Relaxed structures: RhAl

In RhAl, one Rh atom in 16 was replaced by Co or Pt. All runs used one cell of 32 atoms, in which the atoms and the lattice relaxed.

RhAl (Pm-3m), relaxed in BEEF-vdW (VASP):
{"group": "Pm-3m", "cell": {"a": 3.008}, "sites": [["Al", "1b", 0.5, 0.5, 0.5], ["Rh", "1a", 0, 0, 0]]}

RhAl (Pm-3m), relaxed in HSE06 (our DFT code):
{"group": "Pm-3m", "cell": {"a": 2.968}, "sites": [["Al", "1b", 0.5, 0.5, 0.5], ["Rh", "1a", 0, 0, 0]]}

Co substituting for Rh in RhAl (Pm-3m), 1 in 16, relaxed in r2SCAN (our DFT code):
{"group": "Fm-3m", "cell": {"a": 11.878}, "sites": [["Al", "32f", 0.1232, 0.1232, 0.1232], ["Al", "32f", 0.1253, 0.1253, 0.3747], ["Co", "4a", 0, 0, 0], ["Rh", "4b", 0, 0, 0.5], ["Rh", "8c", 0.25, 0.25, 0.25], ["Rh", "24d", 0, 0.25, 0.25], ["Rh", "24e", 0, 0, 0.2491]]}

Co substituting for Rh in RhAl (Pm-3m), 1 in 16, relaxed in PBEsol (our DFT code):
{"group": "Fm-3m", "cell": {"a": 11.856}, "sites": [["Al", "32f", 0.1231, 0.1231, 0.1231], ["Al", "32f", 0.1253, 0.1253, 0.3747], ["Co", "4a", 0, 0, 0], ["Rh", "4b", 0, 0, 0.5], ["Rh", "8c", 0.25, 0.25, 0.25], ["Rh", "24d", 0, 0.25, 0.25], ["Rh", "24e", 0, 0, 0.2494]]}

Co substituting for Rh in RhAl (Pm-3m), 1 in 16, relaxed in BEEF-vdW (VASP):
{"group": "Fm-3m", "cell": {"a": 12.002}, "sites": [["Al", "32f", 0.123, 0.123, 0.123], ["Al", "32f", 0.1253, 0.1253, 0.3747], ["Co", "4a", 0, 0, 0], ["Rh", "4b", 0, 0, 0.5], ["Rh", "8c", 0.25, 0.25, 0.25], ["Rh", "24d", 0, 0.25, 0.25], ["Rh", "24e", 0, 0, 0.2493]]}

Co substituting for Rh in RhAl (Pm-3m), 1 in 16, relaxed in HSE06 (our DFT code):
{"group": "Fm-3m", "cell": {"a": 11.841}, "sites": [["Al", "32f", 0.1234, 0.1234, 0.1234], ["Al", "32f", 0.1254, 0.1254, 0.3746], ["Co", "4a", 0, 0, 0], ["Rh", "4b", 0, 0, 0.5], ["Rh", "8c", 0.25, 0.25, 0.25], ["Rh", "24d", 0, 0.25, 0.25], ["Rh", "24e", 0, 0, 0.2488]]}

Pt substituting for Rh in RhAl (Pm-3m), 1 in 16, relaxed in r2SCAN (our DFT code):
{"group": "Fm-3m", "cell": {"a": 11.931}, "sites": [["Al", "32f", 0.1247, 0.1247, 0.3753], ["Al", "32f", 0.1265, 0.1265, 0.1265], ["Pt", "4a", 0, 0, 0], ["Rh", "4b", 0, 0, 0.5], ["Rh", "8c", 0.25, 0.25, 0.25], ["Rh", "24d", 0, 0.25, 0.25], ["Rh", "24e", 0, 0, 0.2492]]}

Pt substituting for Rh in RhAl (Pm-3m), 1 in 16, relaxed in PBEsol (our DFT code):
{"group": "Fm-3m", "cell": {"a": 11.909}, "sites": [["Al", "32f", 0.1247, 0.1247, 0.3753], ["Al", "32f", 0.1265, 0.1265, 0.1265], ["Pt", "4a", 0, 0, 0], ["Rh", "4b", 0, 0, 0.5], ["Rh", "8c", 0.25, 0.25, 0.25], ["Rh", "24d", 0, 0.25, 0.25], ["Rh", "24e", 0, 0, 0.2492]]}

Pt substituting for Rh in RhAl (Pm-3m), 1 in 16, relaxed in BEEF-vdW (VASP):
{"group": "Fm-3m", "cell": {"a": 12.055}, "sites": [["Al", "32f", 0.1247, 0.1247, 0.3753], ["Al", "32f", 0.1265, 0.1265, 0.1265], ["Pt", "4a", 0, 0, 0], ["Rh", "4b", 0, 0, 0.5], ["Rh", "8c", 0.25, 0.25, 0.25], ["Rh", "24d", 0, 0.25, 0.25], ["Rh", "24e", 0, 0, 0.2492]]}

Pt substituting for Rh in RhAl (Pm-3m), 1 in 16, relaxed in HSE06 (our DFT code):
{"group": "Fm-3m", "cell": {"a": 11.896}, "sites": [["Al", "32f", 0.1247, 0.1247, 0.3753], ["Al", "32f", 0.1267, 0.1267, 0.1267], ["Pt", "4a", 0, 0, 0], ["Rh", "4b", 0, 0, 0.5], ["Rh", "8c", 0.25, 0.25, 0.25], ["Rh", "24d", 0, 0.25, 0.25], ["Rh", "24e", 0, 0, 0.2491]]}
